Tetragonal SrMg2PbGe from first principles

SrMg2PbGe was built from SrMg2Sn2 (I4/mmm) by making a 3 + 3 superlattice of Sn and Ge (001) planes (on the ordered crystal's own axes), then replacing Sn by Pb.

Structure relaxed by r2SCAN in the program VASP. Relaxed separately: PBEsol (VASP) and the machine-learned potential PET-MAD-S 1.6.

Computing times, on virtual CPUs of a shared Intel Xeon server
Method | k-points | One run
r2SCAN (VASP) | 7×7×7 | 2.8 min on 16 CPUs
PBEsol (VASP) | 7×7×7 | 3 min on 12 CPUs
PET-MAD-S 1.6 | n/a | under 1 s on 1 CPU
One run is the wall time to compute the 15-atom cell from scratch, at fixed geometry with those k-points, plus any analysis of its bands, orbitals and charges, which differs between methods.

The density of states is a broadened average over interpolated bands, and can be 20% or more from the value at the Fermi level itself. A review of the runs doubts the density of states, as the average over energy may be far from the value at the Fermi level itself, and can even change the other way.

Property | Method and value
Formation energy (eV/atom) | r2SCAN gives −0.470, PBEsol gives −0.403, PET-MAD-S 1.6 gives −0.486
Volume per atom (Å³) | r2SCAN gives 26.35, PBEsol gives 25.96, PET-MAD-S 1.6 gives 26.37
Bulk modulus (GPa) | PET-MAD-S 1.6 gives 41
Density of states within 0.4 eV of E_F (states/eV per atom) | r2SCAN gives 0.32, PBEsol gives 0.37

It has no band gap in r2SCAN.

At 0 K, PET-MAD-S 1.6 finds no imaginary vibration in a supercell of 60 atoms.

Tetragonal, I4mm (No. 107), with a = 4.623 Å, c = 36.984 Å
Mg 4b (0, 1/2, 0.0946), 4b (0, 1/2, 0.4122), 4b (0, 1/2, 0.2458)
Sr 2a (0, 0, 0.0028), 2a (0, 0, 0.3259), 2a (0, 0, 0.6699)
Ge 2a (0, 0, 0.1360), 2a (0, 0, 0.7865), 2a (0, 0, 0.2045)
Pb 2a (0, 0, 0.4605), 2a (0, 0, 0.5455), 2a (0, 0, 0.8632)